Relaxed structures: Ga5AlN6

In Ga5AlN6, every N atom was replaced by P, As, Sb or Bi. Each began in the structure of Ga5AlN6, and the atoms and the lattice relaxed within its symmetry.

Ga5AlN6 (Cm), relaxed in r2SCAN (VASP):
{"group": "Cm", "cell": {"a": 11.694, "b": 3.174, "c": 7.542, "beta": 105.18}, "sites": [["Al", "2a", 0.2231, 0.5, 0.9442], ["Ga", "2a", 0.0569, 0, 0.6126], ["Ga", "2a", 0.112, 0, 0.2195], ["Ga", "2a", 0.2773, 0.5, 0.556], ["Ga", "2a", 0.3887, 0, 0.2765], ["Ga", "2a", 0.4441, 0, 0.8891], ["N", "2a", 0.0997, 0.5, 0.0657], ["N", "2a", 0.1542, 0.5, 0.688], ["N", "2a", 0.2633, 0, 0.4036], ["N", "2a", 0.3143, 0, 0.0112], ["N", "2a", 0.4299, 0.5, 0.7365], ["N", "2a", 0.4865, 0.5, 0.3472]]}

Ga5AlN6 (Cm), relaxed in revPBE (SIESTA):
{"group": "Cm", "cell": {"a": 11.9, "b": 3.23, "c": 7.675, "beta": 105.17}, "sites": [["Al", "2a", 0.2229, 0.5, 0.9438], ["Ga", "2a", 0.057, 0, 0.6127], ["Ga", "2a", 0.1122, 0, 0.2192], ["Ga", "2a", 0.2777, 0.5, 0.5567], ["Ga", "2a", 0.3883, 0, 0.2756], ["Ga", "2a", 0.4443, 0, 0.8896], ["N", "2a", 0.1002, 0.5, 0.0654], ["N", "2a", 0.1543, 0.5, 0.6888], ["N", "2a", 0.2633, 0, 0.4039], ["N", "2a", 0.3133, 0, 0.0103], ["N", "2a", 0.43, 0.5, 0.7371], ["N", "2a", 0.4864, 0.5, 0.3468]]}

Ga5AlP6 (Cm), relaxed in PBE (VASP):
{"group": "Cm", "cell": {"a": 14.446, "b": 3.883, "c": 9.279, "beta": 105.84}, "sites": [["Al", "2a", 0.2225, 0.5, 0.9445], ["Ga", "2a", 0.0553, 0, 0.6111], ["Ga", "2a", 0.1107, 0, 0.2224], ["Ga", "2a", 0.2775, 0.5, 0.5557], ["Ga", "2a", 0.3887, 0, 0.278], ["Ga", "2a", 0.4444, 0, 0.8892], ["P", "2a", 0.0978, 0.5, 0.0691], ["P", "2a", 0.153, 0.5, 0.6808], ["P", "2a", 0.2639, 0, 0.4027], ["P", "2a", 0.3193, 0, 0.0135], ["P", "2a", 0.4307, 0.5, 0.7359], ["P", "2a", 0.4861, 0.5, 0.3471]]}

Ga5AlP6 (Cm), relaxed in r2SCAN (VASP):
{"group": "Cm", "cell": {"a": 14.318, "b": 3.847, "c": 9.2, "beta": 105.9}, "sites": [["Al", "2a", 0.2226, 0.5, 0.9444], ["Ga", "2a", 0.0549, 0, 0.6104], ["Ga", "2a", 0.1104, 0, 0.2229], ["Ga", "2a", 0.2775, 0.5, 0.5559], ["Ga", "2a", 0.3882, 0, 0.2778], ["Ga", "2a", 0.4451, 0, 0.8894], ["P", "2a", 0.0981, 0.5, 0.0699], ["P", "2a", 0.1527, 0.5, 0.6801], ["P", "2a", 0.2638, 0, 0.4029], ["P", "2a", 0.32, 0, 0.0133], ["P", "2a", 0.4309, 0.5, 0.736], ["P", "2a", 0.4857, 0.5, 0.3469]]}

Ga5AlP6 (Cm), relaxed in revPBE (SIESTA):
{"group": "Cm", "cell": {"a": 14.604, "b": 3.928, "c": 9.381, "beta": 105.81}, "sites": [["Al", "2a", 0.2225, 0.5, 0.9446], ["Ga", "2a", 0.0556, 0, 0.6115], ["Ga", "2a", 0.1109, 0, 0.222], ["Ga", "2a", 0.2774, 0.5, 0.5559], ["Ga", "2a", 0.3885, 0, 0.2775], ["Ga", "2a", 0.4443, 0, 0.8894], ["P", "2a", 0.0983, 0.5, 0.0684], ["P", "2a", 0.1533, 0.5, 0.6821], ["P", "2a", 0.2639, 0, 0.4028], ["P", "2a", 0.3184, 0, 0.0127], ["P", "2a", 0.4307, 0.5, 0.7361], ["P", "2a", 0.4862, 0.5, 0.347]]}

Ga5AlAs6 (Cm), relaxed in revPBE (SIESTA):
{"group": "Cm", "cell": {"a": 15.27, "b": 4.108, "c": 9.81, "beta": 105.81}, "sites": [["Al", "2a", 0.2225, 0.5, 0.9446], ["As", "2a", 0.0983, 0.5, 0.0684], ["As", "2a", 0.1534, 0.5, 0.6824], ["As", "2a", 0.2639, 0, 0.4028], ["As", "2a", 0.3181, 0, 0.0126], ["As", "2a", 0.4307, 0.5, 0.7362], ["As", "2a", 0.4862, 0.5, 0.3469], ["Ga", "2a", 0.0557, 0, 0.6115], ["Ga", "2a", 0.1109, 0, 0.2218], ["Ga", "2a", 0.2775, 0.5, 0.5559], ["Ga", "2a", 0.3885, 0, 0.2773], ["Ga", "2a", 0.4443, 0, 0.8894]]}

Ga5AlSb6 (Cm), relaxed in r2SCAN (VASP):
{"group": "Cm", "cell": {"a": 16.131, "b": 4.332, "c": 10.358, "beta": 105.94}, "sites": [["Al", "2a", 0.2219, 0.5, 0.944], ["Ga", "2a", 0.0549, 0, 0.61], ["Ga", "2a", 0.1107, 0, 0.2239], ["Ga", "2a", 0.278, 0.5, 0.5561], ["Ga", "2a", 0.3885, 0, 0.2775], ["Ga", "2a", 0.4449, 0, 0.8898], ["Sb", "2a", 0.0975, 0.5, 0.0708], ["Sb", "2a", 0.1524, 0.5, 0.6785], ["Sb", "2a", 0.2643, 0, 0.403], ["Sb", "2a", 0.3201, 0, 0.0133], ["Sb", "2a", 0.4312, 0.5, 0.7364], ["Sb", "2a", 0.4856, 0.5, 0.3467]]}

Ga5AlSb6 (Cm), relaxed in revPBE (SIESTA):
{"group": "Cm", "cell": {"a": 16.508, "b": 4.441, "c": 10.603, "beta": 105.85}, "sites": [["Al", "2a", 0.2224, 0.5, 0.9446], ["Ga", "2a", 0.0555, 0, 0.6113], ["Ga", "2a", 0.1108, 0, 0.2221], ["Ga", "2a", 0.2775, 0.5, 0.5558], ["Ga", "2a", 0.3886, 0, 0.2777], ["Ga", "2a", 0.4444, 0, 0.8893], ["Sb", "2a", 0.098, 0.5, 0.069], ["Sb", "2a", 0.1531, 0.5, 0.6813], ["Sb", "2a", 0.264, 0, 0.4028], ["Sb", "2a", 0.3188, 0, 0.013], ["Sb", "2a", 0.4307, 0.5, 0.7361], ["Sb", "2a", 0.4861, 0.5, 0.347]]}

Ga5AlBi6 (Cm), relaxed in r2SCAN (VASP):
{"group": "Cm", "cell": {"a": 16.694, "b": 4.5, "c": 10.73, "beta": 105.96}, "sites": [["Al", "2a", 0.2225, 0.5, 0.9458], ["Bi", "2a", 0.0967, 0.5, 0.0696], ["Bi", "2a", 0.153, 0.5, 0.6802], ["Bi", "2a", 0.264, 0, 0.402], ["Bi", "2a", 0.3203, 0, 0.0144], ["Bi", "2a", 0.4304, 0.5, 0.7354], ["Bi", "2a", 0.4864, 0.5, 0.3481], ["Ga", "2a", 0.0559, 0, 0.6119], ["Ga", "2a", 0.1102, 0, 0.2219], ["Ga", "2a", 0.277, 0.5, 0.5543], ["Ga", "2a", 0.3896, 0, 0.2787], ["Ga", "2a", 0.4439, 0, 0.8878]]}

Ga5AlBi6 (Cm), relaxed in revPBE (SIESTA):
{"group": "Cm", "cell": {"a": 17.113, "b": 4.619, "c": 10.997, "beta": 105.8}, "sites": [["Al", "2a", 0.2222, 0.5, 0.9441], ["Bi", "2a", 0.0982, 0.5, 0.0695], ["Bi", "2a", 0.1528, 0.5, 0.6812], ["Bi", "2a", 0.2642, 0, 0.4036], ["Bi", "2a", 0.3182, 0, 0.0124], ["Bi", "2a", 0.4307, 0.5, 0.7367], ["Bi", "2a", 0.4859, 0.5, 0.3467], ["Ga", "2a", 0.0556, 0, 0.6111], ["Ga", "2a", 0.1113, 0, 0.2222], ["Ga", "2a", 0.2777, 0.5, 0.556], ["Ga", "2a", 0.3886, 0, 0.277], ["Ga", "2a", 0.4446, 0, 0.8893]]}
